Crystal record: Cd6GaBi (R-3m)

The starting structure is that of Li3Ge (Fm-3m), with Ge replaced by equal parts of Ga and Bi and Li replaced by Cd in one ordered arrangement.

Method
The geometry is from PBE (GPAW, 550 eV cutoff) under symmetry constraints. Values from the machine-learned potential PET-OMat-S follow a separate relaxation.

Computing times, on virtual CPUs of a shared server
Method | k-points | One run
PBE (GPAW) | 9×9×9 | 4.9 min on 8 CPUs
r2SCAN (VASP) | 9×9×9 | not given
PET-OMat-S | n/a | under 1 s on 1 CPU
One run is the wall time to compute the 8-atom cell from scratch, at fixed geometry with those k-points, plus any analysis of its bands, orbitals and charges, which differs between methods.

A machine-learned potential finds that this structure, once disturbed, distorts and gains at least 34 meV per atom. The density of states is a broadened average over interpolated bands, and can be 20% or more from the value at the Fermi level itself.

Properties
Property | Method and value
Formation energy (eV/atom) | PBE gives 0.084, PET-OMat-S gives 0.080
Volume per atom (Å³) | PBE gives 24.64, PET-OMat-S gives 25.08
Density of states at E_F (states/eV per atom) | PBE gives 0.39

It has no band gap in PBE, and the states at the Fermi level are mainly Cd s, Bi p and Cd p.

Stability
At 0 K, PET-OMat-S finds almost no stiffness against one strain. In PBE it is unstable against its elements.

Structure
The crystal is trigonal (R-3m). Its primitive cell in POSCAR format:
Cd6GaBi
1.0
4.8209 0 0
-2.4105 -4.175 0
0 2.7834 -9.7937
Ga Cd Bi
1 6 1
Direct
0.5 0 0.5
0.6135 0.2271 0.8406
0.8705 0.741 0.6114
0.2441 0.4883 0.7324
0.1295 0.259 0.3886
0.3865 0.7729 0.1594
0.7559 0.5117 0.2676
0 0 0